Relaxed structures: ZrAu2

In ZrAu2, one Au atom in 18 was replaced by Cu, Pd or Cd. All runs used one cell of 27 atoms, in which the atoms and the lattice relaxed.

Cu substituting for Au in ZrAu2 (I4/mmm), 1 in 18, relaxed in r2SCAN (VASP):
{"group": "I4mm", "cell": {"a": 10.695, "c": 8.778}, "sites": [["Au", "2a", 0, 0, 0.3253], ["Au", "8c", 0.1612, 0.1612, 0.8372], ["Au", "8c", 0.1675, 0.1675, 0.4973], ["Au", "8d", 0, 0.332, 0.9998], ["Au", "8d", 0, 0.3344, 0.336], ["Cu", "2a", 0, 0, 0.9948], ["Zr", "2a", 0, 0, 0.6614], ["Zr", "8c", 0.1665, 0.1665, 0.1666], ["Zr", "8d", 0, 0.3327, 0.6676]]}

Cu substituting for Au in ZrAu2 (I4/mmm), 1 in 18, relaxed in PBEsol (GPAW):
{"group": "I4mm", "cell": {"a": 10.61, "c": 8.729}, "sites": [["Au", "2a", 0, 0, 0.3267], ["Au", "8c", 0.1616, 0.1616, 0.8373], ["Au", "8c", 0.1675, 0.1675, 0.4973], ["Au", "8d", 0, 0.3323, 0.9995], ["Au", "8d", 0, 0.3342, 0.3358], ["Cu", "2a", 0, 0, 0.9955], ["Zr", "2a", 0, 0, 0.6624], ["Zr", "8c", 0.1664, 0.1664, 0.1665], ["Zr", "8d", 0, 0.3327, 0.6675]]}

Pd substituting for Au in ZrAu2 (I4/mmm), 1 in 18, relaxed in r2SCAN (VASP):
{"group": "I4mm", "cell": {"a": 10.727, "c": 8.756}, "sites": [["Au", "2a", 0, 0, 0.6664], ["Au", "8c", 0.1653, 0.1653, 0.1681], ["Au", "8c", 0.1667, 0.1667, 0.8324], ["Au", "8d", 0, 0.3325, 0.3317], ["Au", "8d", 0, 0.333, 0.6675], ["Pd", "2a", 0, 0, 0.3364], ["Zr", "2a", 0, 0, 0.0033], ["Zr", "8c", 0.165, 0.165, 0.4989], ["Zr", "8d", 0, 0.333, 0.9999]]}

Pd substituting for Au in ZrAu2 (I4/mmm), 1 in 18, relaxed in PBEsol (GPAW):
{"group": "I4mm", "cell": {"a": 10.638, "c": 8.711}, "sites": [["Au", "2a", 0, 0, 0.3332], ["Au", "8c", 0.1654, 0.1654, 0.8351], ["Au", "8c", 0.1667, 0.1667, 0.4989], ["Au", "8d", 0, 0.3327, 0.9982], ["Au", "8d", 0, 0.333, 0.3343], ["Pd", "2a", 0, 0, 0.0021], ["Zr", "2a", 0, 0, 0.6701], ["Zr", "8c", 0.1649, 0.1649, 0.1655], ["Zr", "8d", 0, 0.333, 0.6666]]}

Cd substituting for Au in ZrAu2 (I4/mmm), 1 in 18, relaxed in r2SCAN (VASP):
{"group": "I4mm", "cell": {"a": 10.725, "c": 8.861}, "sites": [["Au", "2a", 0, 0, 0.3256], ["Au", "8c", 0.1647, 0.1647, 0.8353], ["Au", "8c", 0.167, 0.167, 0.4961], ["Au", "8d", 0, 0.3314, 0.0009], ["Au", "8d", 0, 0.336, 0.3374], ["Cd", "2a", 0, 0, 0.992], ["Zr", "2a", 0, 0, 0.6523], ["Zr", "8c", 0.1704, 0.1704, 0.1699], ["Zr", "8d", 0, 0.333, 0.6679]]}

Cd substituting for Au in ZrAu2 (I4/mmm), 1 in 18, relaxed in PBEsol (GPAW):
{"group": "I4mm", "cell": {"a": 10.641, "c": 8.8}, "sites": [["Au", "2a", 0, 0, 0.3263], ["Au", "8c", 0.1647, 0.1647, 0.8356], ["Au", "8c", 0.167, 0.167, 0.4963], ["Au", "8d", 0, 0.3319, 0.0007], ["Au", "8d", 0, 0.3356, 0.3369], ["Cd", "2a", 0, 0, 0.9927], ["Zr", "2a", 0, 0, 0.6538], ["Zr", "8c", 0.1701, 0.1701, 0.1696], ["Zr", "8d", 0, 0.3328, 0.6678]]}
